Crystal record: La2PtSiO6 (P4/mmm)

The starting structure is that of LaCoO3 (Pm-3m), with Co replaced by equal parts of Pt and Si in one ordered arrangement.

The geometry is from PBE (Quantum ESPRESSO, 45 Ry cutoff) under symmetry constraints. Single-point runs followed with LAK (VASP). Values from the machine-learned potential SevenNet-0 follow a separate relaxation.

Computing times, on virtual CPUs of a shared server
Method | k-points | One run
PBE (Quantum ESPRESSO) | 9×9×4 | 2 min on 8 CPUs
LAK (VASP) | 9×9×4 | not given
SevenNet-0 | n/a | under 1 s on 1 CPU
One run is the wall time to compute the 10-atom cell from scratch, at fixed geometry with those k-points, plus any analysis of its bands, orbitals and charges, which differs between methods.

A machine-learned potential finds that this structure, once disturbed, distorts and gains at least 311 meV per atom. The density of states is a broadened average over interpolated bands, and can be 20% or more from the value at the Fermi level itself. The orbitals' densities at the program's own Fermi level add up to more than the PBE density of states. Two such values in three are over 10% too low, and some by half.

The crystal is tetragonal (P4/mmm). Its primitive cell in extended XYZ format, in Å:
10
Lattice="3.8604 0 0 0 3.8604 0 0 0 8.4883" pbc="T T T"
O 0 0 2.565
O 1.93 0 0
O 0 1.93 0
O 0 0 5.923
O 1.93 0 4.244
O 0 1.93 4.244
Si 0 0 4.244
La 1.93 1.93 2.139
La 1.93 1.93 6.35
Pt 0 0 0

At 0 K, SevenNet-0 finds it unstable, with imaginary vibration at the zone centre (down to 257i cm⁻¹).

Property | Method and value
Formation energy (eV/atom) | PBE gives −2.248
Volume per atom (Å³) | PBE gives 12.65, SevenNet-0 gives 12.59
Density of states at E_F (states/eV per atom) | PBE gives 0.10, LAK gives 0.04

It has no band gap in PBE, and the states at the Fermi level are mainly Pt d and O p.